Trigonal CaRuN2 from first principles

This crystal was modelled from PbRuN2 (R3m; itself made from InP by substitution) by replacing Pb by Ca.

Structure relaxed by rev-vdW-DF2 in the program VASP.

Computing times, on virtual CPUs of a shared server
Method | k-points | One run
rev-vdW-DF2 (VASP) | 13×13×13 | 2.9 min on 1 CPU
r2SCAN+rVV10 (VASP) | 13×13×13 | 8.3 min on 1 CPU
One run is the wall time to compute the 4-atom cell from scratch, at fixed geometry with those k-points, plus any analysis of its bands, orbitals and charges, which differs between methods.

The density of states is a broadened average over interpolated bands, and can be 20% or more from the value at the Fermi level itself. The Fermi velocity is from interpolated bands, which at times puts it 10 to 20% too low.

The crystal is trigonal (R3m). Its primitive cell in fractional coordinates:
a, b, c = 3.347, 3.347, 6.224 Å; α, β, γ = 90°, 105.6°, 120°
N 0.725 0.8625 0.5875
N 0.7847 0.3923 0.177
Ru 0.9915 0.4957 0.4872
Ca 0.9989 0.9994 0.9983

Formation energy (eV/atom): rev-vdW-DF2 gives −0.151
Volume per atom (Å³): rev-vdW-DF2 gives 14.35
Density of states at E_F (states/eV per atom): rev-vdW-DF2 gives 0.41
Mean Fermi velocity (10⁵ m/s): rev-vdW-DF2 gives 2.9

It has no band gap in rev-vdW-DF2, and the states at the Fermi level are mainly Ru d and N p.